Co5Cu (P-3m1)

The starting structure is that of Co (Fm-3m), with 1/6 of the Co replaced by Cu in one ordered arrangement.

How was it computed?
PBE: plane-wave DFT (VASP), gave the structure
MACE-MPA-0: machine-learned potential, relaxed for itself

Computing times, on virtual CPUs of a shared server
Method | k-points | One run
PBE (VASP) | 18×18×3 | 4.4 min on 2 CPUs
MACE-MPA-0 | n/a | under 1 s on 1 CPU
One run is the wall time to compute the 6-atom cell from scratch, at fixed geometry with those k-points, plus any analysis of its bands, orbitals and charges, which differs between methods.

The density of states is a broadened average over interpolated bands, and can be 20% or more from the value at the Fermi level itself. Bulk Co5Cu was computed with parallel spins. At its relaxed geometry under PBE, one antiparallel start ends about 200 meV per magnetic atom higher, and no other order was tried. The k-mesh alone can make changes of about 3% in the density of states, so its trend here is hardly resolved.

Where are the atoms?
data_Co5Cu
_symmetry_space_group_name_H-M 'P-3m1'
_symmetry_Int_Tables_number 164
_cell_length_a 2.493
_cell_length_b 2.493
_cell_length_c 12.324
_cell_angle_alpha 90
_cell_angle_beta 90
_cell_angle_gamma 120
loop_
_atom_site_label
_atom_site_fract_x
_atom_site_fract_y
_atom_site_fract_z
Co1 0.6667 0.3333 0.3267
Co2 0.3333 0.6667 0.1654
Co3 0 0 0
Cu1 0 0 0.5

What is known of its stability?
At 0 K, MACE-MPA-0 finds no imaginary vibration at the zone centre. In PBE it is unstable against its elements.

What does the calculation predict?
Property | Method and value
Formation energy (eV/atom) | PBE gives 0.050, MACE-MPA-0 gives 0.042
Spin moment per atom (μB) | PBE gives 1.36
Volume per atom (Å³) | PBE gives 11.06, MACE-MPA-0 gives 11.07
Bulk modulus (GPa) | MACE-MPA-0 gives 190
Density of states at E_F (states/eV per atom) | PBE gives 1.06

It has no band gap in PBE, and the states at the Fermi level are mainly Co d.